Cs6Mn2O5 (P42/mnm)

The starting structure is that of K6Co2O5 (P42/mnm), with Co replaced by Mn, and K replaced by Cs.

Method
VASP relaxed the atoms and the lattice in PBE+U, with PBE PAW potentials (O, Mn_pv, Cs_sv), a 520 eV cutoff, Gaussian smearing of 0.05 eV, U = 3.9 eV on Mn d and 3×3×2 k-points along the computed cell's own vectors. r2SCAN was run once at that geometry, with no U, from the same starting spins. The spins are collinear and spin–orbit coupling is left out, so no moment has an orbital part. An atom's moment is the part within a sphere round it, so the atoms' moments needn't add up to the cell's. In a test, such moments on V to Ni lay typically 0.2 to 0.4 μB from measured ordered moments. In a test, a search of spin orders like the one below ended with antiparallel spins for three in four known antiferromagnets, and with parallel ones for seven in eight ferromagnets.

Computing times, on virtual CPUs of a shared server
Method | k-points | Work | Runs | Total CPU time
PBE+U (VASP) | 3×3×2 | 1 cell of 26 atoms, relaxed | 6 | 3.4 h
r2SCAN (VASP) | 3×3×2 | 1 cell of 26 atoms, fixed geometry | 1 | 68 min
A total includes any relaxation, mostly from another method's geometry, and further runs for band edges, spin states, other properties or references, whose cells and meshes can differ.

The PBE+U formation energy is against the pure elements, each relaxed by the same method but with no U on Mn. It includes the fitted corrections of Wang et al. (2021) that the Materials Project uses: −0.687 eV for each O and −1.668 eV for each Mn. In a test on known compounds, such values lay typically 0.05 eV per atom from measured enthalpies, and over 0.18 in one case of ten. It doesn't show whether the crystal is stable against other compounds.

Results
Net spin moment of the 26-atom cell: PBE+U gives 0.00 μB, r2SCAN gives 0.00 μB
Formation energy: PBE+U gives −1.468 eV/atom
Volume: PBE+U gives 27.73 Å³ per atom

In PBE+U the state given has antiparallel spins that cancel, and a gap at the computed k-points. Its spins started with sizes of 5 μB on Mn. The crystal was first relaxed from a start with parallel spins, and two other patterns of signs were then tried at that geometry. The lower lay 22 meV per atom of Mn below the first state, so it was relaxed in its turn and is the one given. The first had parallel spins, with a net moment of 20.00 μB for this cell. An order that wasn't tried may lie lower. The relaxation kept the symmetry of the atoms and their starting spins. Any distortions of under 0.02 Å were then averaged out.

Structure
The crystal is tetragonal (P42/mnm). Its 26-atom cell in extended XYZ format, in Å:
26
Lattice="7.3919 0 0 0 7.3919 0 0 0 13.1938" pbc="T T T"
O 0 0 6.597
O 3.696 3.696 0
O 5.829 5.829 1.713
O 5.258 2.133 4.884
O 5.829 5.829 11.481
O 5.258 2.133 8.31
O 1.562 1.562 1.713
O 1.562 1.562 11.481
O 2.133 5.258 8.31
O 2.133 5.258 4.884
Mn 1.438 5.954 6.597
Mn 5.133 5.133 0
Mn 5.954 1.438 6.597
Mn 2.258 2.258 0
Cs 3.696 3.696 10.243
Cs 0 0 3.646
Cs 0 0 9.548
Cs 3.696 3.696 2.951
Cs 6.112 1.28 0
Cs 1.28 6.112 0
Cs 2.416 2.416 6.597
Cs 4.976 4.976 6.597
Cs 3.696 0 9.895
Cs 0 3.696 3.298
Cs 0 3.696 9.895
Cs 3.696 0 3.298

Spin moments in μB, in the same order of atoms:
PBE+U: 0.00 0.00 0.02 −0.02 0.02 −0.02 −0.02 −0.02 0.02 0.02 4.43 4.43 −4.43 −4.43 0.00 0.00 0.00 0.00 0.00 0.00 0.00 0.00 0.00 0.00 0.00 0.00
r2SCAN: 0.00 0.00 0.06 −0.06 0.06 −0.06 −0.06 −0.06 0.06 0.06 4.25 4.25 −4.25 −4.25 0.00 0.00 0.00 0.00 0.00 0.00 0.00 0.00 0.00 0.00 0.00 0.00